Relaxed structures: Na2AuSb

In Na2AuSb, one Sb atom in 8 was replaced by P or As. All runs used one cell of 32 atoms, in which the atoms and the lattice relaxed.

Na2AuSb (Cmcm), relaxed in r2SCAN (VASP):
{"group": "Cmcm", "cell": {"a": 9.245, "b": 7.541, "c": 5.873}, "sites": [["Au", "4a", 0, 0, 0], ["Na", "8g", 0.1781, 0.3364, 0.25], ["Sb", "4c", 0, 0.2961, 0.75]]}

Na2AuSb (Cmcm), relaxed in PBEsol (VASP):
{"group": "Cmcm", "cell": {"a": 9.267, "b": 7.48, "c": 5.804}, "sites": [["Au", "4a", 0, 0, 0], ["Na", "8g", 0.1789, 0.3347, 0.25], ["Sb", "4c", 0, 0.2985, 0.75]]}

P substituting for Sb in Na2AuSb (Cmcm), 1 in 8, relaxed in r2SCAN (VASP):
{"group": "Fmm2", "cell": {"a": 11.708, "b": 18.349, "c": 14.936}, "sites": [["Au", "8d", 0.1249, 0, 0.8657], ["Au", "8d", 0.1253, 0, 0.3729], ["Au", "16e", 0.1247, 0.2479, 0.6253], ["Na", "8c", 0, 0.0868, 0.5541], ["Na", "8c", 0, 0.09, 0.042], ["Na", "8c", 0, 0.1552, 0.7937], ["Na", "8c", 0, 0.1617, 0.2917], ["Na", "16e", 0.2474, 0.1612, 0.4572], ["Na", "16e", 0.2479, 0.088, 0.7067], ["P", "4a", 0, 0, 0.7383], ["Sb", "4a", 0, 0, 0.224], ["Sb", "8b", 0.25, 0.25, 0.2741], ["Sb", "8c", 0, 0.2484, 0.4758], ["Sb", "8d", 0.2472, 0, 0.0205]]}

P substituting for Sb in Na2AuSb (Cmcm), 1 in 8, relaxed in PBEsol (VASP):
{"group": "Fmm2", "cell": {"a": 11.569, "b": 18.375, "c": 14.831}, "sites": [["Au", "8d", 0.1248, 0, 0.373], ["Au", "8d", 0.1252, 0, 0.8662], ["Au", "16e", 0.1248, 0.2482, 0.6251], ["Na", "8c", 0, 0.087, 0.554], ["Na", "8c", 0, 0.0904, 0.0411], ["Na", "8c", 0, 0.1552, 0.7931], ["Na", "8c", 0, 0.1607, 0.2912], ["Na", "16e", 0.2476, 0.1606, 0.458], ["Na", "16e", 0.2477, 0.0885, 0.7067], ["P", "4a", 0, 0, 0.7381], ["Sb", "4a", 0, 0, 0.2226], ["Sb", "8b", 0.25, 0.25, 0.2752], ["Sb", "8c", 0, 0.2484, 0.4745], ["Sb", "8d", 0.2474, 0, 0.0216]]}

As substituting for Sb in Na2AuSb (Cmcm), 1 in 8, relaxed in r2SCAN (VASP):
{"group": "Fmm2", "cell": {"a": 11.708, "b": 18.387, "c": 14.98}, "sites": [["As", "4a", 0, 0, 0.7325], ["Au", "8d", 0.1245, 0, 0.8696], ["Au", "8d", 0.1253, 0, 0.3735], ["Au", "16e", 0.1248, 0.2486, 0.6249], ["Na", "8c", 0, 0.0878, 0.5509], ["Na", "8c", 0, 0.0896, 0.0431], ["Na", "8c", 0, 0.1561, 0.7935], ["Na", "8c", 0, 0.1619, 0.2918], ["Na", "16e", 0.2482, 0.0881, 0.707], ["Na", "16e", 0.2482, 0.1613, 0.4571], ["Sb", "4a", 0, 0, 0.225], ["Sb", "8b", 0.25, 0.25, 0.2736], ["Sb", "8c", 0, 0.2491, 0.4758], ["Sb", "8d", 0.2482, 0, 0.0214]]}

As substituting for Sb in Na2AuSb (Cmcm), 1 in 8, relaxed in PBEsol (VASP):
{"group": "Fmm2", "cell": {"a": 11.575, "b": 18.417, "c": 14.87}, "sites": [["As", "4a", 0, 0, 0.7321], ["Au", "8d", 0.1247, 0, 0.87], ["Au", "8d", 0.1251, 0, 0.3736], ["Au", "16e", 0.1248, 0.2488, 0.625], ["Na", "8c", 0, 0.0881, 0.5498], ["Na", "8c", 0, 0.0901, 0.0418], ["Na", "8c", 0, 0.1564, 0.793], ["Na", "8c", 0, 0.1607, 0.2913], ["Na", "16e", 0.2477, 0.0886, 0.7074], ["Na", "16e", 0.2484, 0.1606, 0.4578], ["Sb", "4a", 0, 0, 0.2237], ["Sb", "8b", 0.25, 0.25, 0.2748], ["Sb", "8c", 0, 0.249, 0.4747], ["Sb", "8d", 0.2483, 0, 0.0226]]}
